Relaxed structures: MnSnF6

In MnSnF6, every Sn atom was replaced by Ti, Ge or Pb. Each began in the structure of MnSnF6, and the atoms and the lattice relaxed within its symmetry.

MnSnF6 (P-1), spin-polarized, relaxed in PBEsol:
{"group": "P-1", "cell": {"a": 5.507, "b": 5.51, "c": 5.671, "alpha": 60.98, "beta": 60.97, "gamma": 60.03}, "sites": [["F", "2i", 0.1689, 0.7457, 0.7431], ["F", "2i", 0.2573, 0.6577, 0.254], ["F", "2i", 0.34, 0.1706, 0.7448], ["Mn", "1a", 0, 0, 0], ["Sn", "1h", 0.5, 0.5, 0.5]]}

MnSnF6 (P-1), spin-polarized, relaxed in r2SCAN:
{"group": "P-1", "cell": {"a": 5.314, "b": 5.314, "c": 5.659, "alpha": 89.99, "beta": 62.0, "gamma": 60.0}, "sites": [["F", "2i", 0.1163, 0.7422, 0.2588], ["F", "2i", 0.1177, 0.6246, 0.7411], ["F", "2i", 0.4834, 0.1412, 0.2587], ["Mn", "1a", 0, 0, 0], ["Sn", "1g", 0, 0.5, 0.5]]}

MnSnF6 (P-1), spin-polarized, relaxed in HSEsol:
{"group": "P-1", "cell": {"a": 5.514, "b": 5.514, "c": 5.658, "alpha": 60.84, "beta": 60.86, "gamma": 60.0}, "sites": [["F", "2i", 0.1787, 0.3383, 0.7414], ["F", "2i", 0.2587, 0.8215, 0.2584], ["F", "2i", 0.3383, 0.741, 0.742], ["Mn", "1a", 0, 0, 0], ["Sn", "1h", 0.5, 0.5, 0.5]]}

MnSnF6 (P-1), spin-polarized, relaxed in HSE06:
{"group": "P-1", "cell": {"a": 5.636, "b": 5.637, "c": 5.727, "alpha": 60.53, "beta": 60.53, "gamma": 60.0}, "sites": [["F", "2i", 0.1948, 0.741, 0.7408], ["F", "2i", 0.2597, 0.6766, 0.2585], ["F", "2i", 0.3229, 0.1952, 0.7411], ["Mn", "1a", 0, 0, 0], ["Sn", "1h", 0.5, 0.5, 0.5]]}

MnTiF6 (P-1), spin-polarized, relaxed in PBEsol:
{"group": "P-1", "cell": {"a": 5.425, "b": 5.426, "c": 5.531, "alpha": 60.64, "beta": 89.93, "gamma": 60.01}, "sites": [["F", "2i", 0.1927, 0.0687, 0.2649], ["F", "2i", 0.264, 0.0714, 0.7377], ["F", "2i", 0.3333, 0.4737, 0.2608], ["Mn", "1a", 0, 0, 0], ["Ti", "1f", 0.5, 0, 0.5]]}

MnTiF6 (P-1), spin-polarized, relaxed in r2SCAN:
{"group": "P-1", "cell": {"a": 5.263, "b": 5.517, "c": 7.624, "alpha": 93.74, "beta": 90.0, "gamma": 90.0}, "sites": [["F", "2i", 0.1037, 0.0004, 0.2646], ["F", "2i", 0.1835, 0.2873, 0.5517], ["F", "2i", 0.2131, 0.6838, 0.9481], ["F", "2i", 0.2869, 0.8161, 0.552], ["F", "2i", 0.3166, 0.2127, 0.9484], ["F", "2i", 0.3966, 0.4996, 0.2354], ["Mn", "1a", 0, 0, 0], ["Mn", "1h", 0.5, 0.5, 0.5], ["Ti", "1b", 0, 0, 0.5], ["Ti", "1e", 0.5, 0.5, 0]]}

MnTiF6 (P-1), spin-polarized, relaxed in HSEsol:
{"group": "P-1", "cell": {"a": 5.525, "b": 5.56, "c": 7.833, "alpha": 89.56, "beta": 89.98, "gamma": 89.97}, "sites": [["F", "2i", 0.0405, 0.9984, 0.265], ["F", "2i", 0.2166, 0.7467, 0.5208], ["F", "2i", 0.2471, 0.2829, 0.9803], ["F", "2i", 0.2531, 0.2168, 0.5196], ["F", "2i", 0.2831, 0.753, 0.9792], ["F", "2i", 0.4595, 0.5015, 0.235], ["Mn", "1a", 0, 0, 0], ["Mn", "1h", 0.5, 0.5, 0.5], ["Ti", "1b", 0, 0, 0.5], ["Ti", "1e", 0.5, 0.5, 0]]}

MnGeF6 (P-1), spin-polarized, relaxed in r2SCAN:
{"group": "P-1", "cell": {"a": 5.088, "b": 5.089, "c": 5.409, "alpha": 61.96, "beta": 61.95, "gamma": 60.01}, "sites": [["F", "2i", 0.1514, 0.727, 0.7294], ["F", "2i", 0.2733, 0.6079, 0.2702], ["F", "2i", 0.3918, 0.1517, 0.7296], ["Ge", "1h", 0.5, 0.5, 0.5], ["Mn", "1a", 0, 0, 0]]}

MnGeF6 (P-1), spin-polarized, relaxed in HSEsol:
{"group": "P-1", "cell": {"a": 5.215, "b": 5.215, "c": 5.402, "alpha": 61.15, "beta": 61.14, "gamma": 60.0}, "sites": [["F", "2i", 0.1759, 0.7275, 0.7299], ["F", "2i", 0.2729, 0.6334, 0.2697], ["F", "2i", 0.3664, 0.1761, 0.73], ["Ge", "1h", 0.5, 0.5, 0.5], ["Mn", "1a", 0, 0, 0]]}

MnGeF6 (P-1), spin-polarized, relaxed in HSE06:
{"group": "P-1", "cell": {"a": 5.326, "b": 5.326, "c": 5.466, "alpha": 60.86, "beta": 60.85, "gamma": 60.01}, "sites": [["F", "2i", 0.188, 0.7272, 0.7296], ["F", "2i", 0.2731, 0.6451, 0.2701], ["F", "2i", 0.3548, 0.1883, 0.7295], ["Ge", "1h", 0.5, 0.5, 0.5], ["Mn", "1a", 0, 0, 0]]}

MnPbF6 (P-1), held on the lattice of MnSnF6, spin-polarized, relaxed in PBEsol:
{"group": "P-1", "cell": {"a": 5.508, "b": 5.671, "c": 7.906, "alpha": 87.61, "beta": 89.96, "gamma": 90.0}, "sites": [["F", "2i", 0.1288, 0.7162, 0.0631], ["F", "2i", 0.141, 0.9857, 0.7939], ["F", "2i", 0.2309, 0.3567, 0.4224], ["F", "2i", 0.269, 0.1433, 0.0777], ["F", "2i", 0.359, 0.514, 0.7062], ["F", "2i", 0.3712, 0.7837, 0.4368], ["Mn", "1a", 0, 0, 0], ["Mn", "1h", 0.5, 0.5, 0.5], ["Pb", "1b", 0, 0, 0.5], ["Pb", "1e", 0.5, 0.5, 0]]}

MnPbF6 (P-1), held on the lattice of MnSnF6, spin-polarized, relaxed in r2SCAN:
{"group": "P-1", "cell": {"a": 5.305, "b": 5.659, "c": 7.757, "alpha": 84.92, "beta": 89.99, "gamma": 90.0}, "sites": [["F", "2i", 0.1082, 0.7058, 0.0755], ["F", "2i", 0.1682, 0.9824, 0.7988], ["F", "2i", 0.2233, 0.3742, 0.4072], ["F", "2i", 0.2765, 0.1259, 0.0929], ["F", "2i", 0.3317, 0.5175, 0.7012], ["F", "2i", 0.3919, 0.7942, 0.4247], ["Mn", "1a", 0, 0, 0], ["Mn", "1h", 0.5, 0.5, 0.5], ["Pb", "1b", 0, 0, 0.5], ["Pb", "1e", 0.5, 0.5, 0]]}

MnPbF6 (P-1), held on the lattice of MnSnF6, spin-polarized, relaxed in HSEsol:
{"group": "P-1", "cell": {"a": 5.525, "b": 5.659, "c": 7.912, "alpha": 88.05, "beta": 89.99, "gamma": 90.0}, "sites": [["F", "2i", 0.1327, 0.7211, 0.0596], ["F", "2i", 0.1328, 0.9863, 0.7944], ["F", "2i", 0.235, 0.3535, 0.4268], ["F", "2i", 0.2653, 0.1463, 0.0731], ["F", "2i", 0.3671, 0.7788, 0.4402], ["F", "2i", 0.3672, 0.5137, 0.7057], ["Mn", "1a", 0, 0, 0], ["Mn", "1h", 0.5, 0.5, 0.5], ["Pb", "1b", 0, 0, 0.5], ["Pb", "1e", 0.5, 0.5, 0]]}

MnPbF6 (P-1), held on the lattice of MnSnF6, spin-polarized, relaxed in HSE06:
{"group": "P-1", "cell": {"a": 5.637, "b": 5.727, "c": 8.037, "alpha": 88.7, "beta": 89.99, "gamma": 90.0}, "sites": [["F", "2i", 0.1247, 0.9872, 0.794], ["F", "2i", 0.1379, 0.7254, 0.0558], ["F", "2i", 0.2387, 0.3489, 0.4311], ["F", "2i", 0.2618, 0.1507, 0.0687], ["F", "2i", 0.3617, 0.7744, 0.4438], ["F", "2i", 0.3753, 0.513, 0.706], ["Mn", "1a", 0, 0, 0], ["Mn", "1h", 0.5, 0.5, 0.5], ["Pb", "1b", 0, 0, 0.5], ["Pb", "1e", 0.5, 0.5, 0]]}
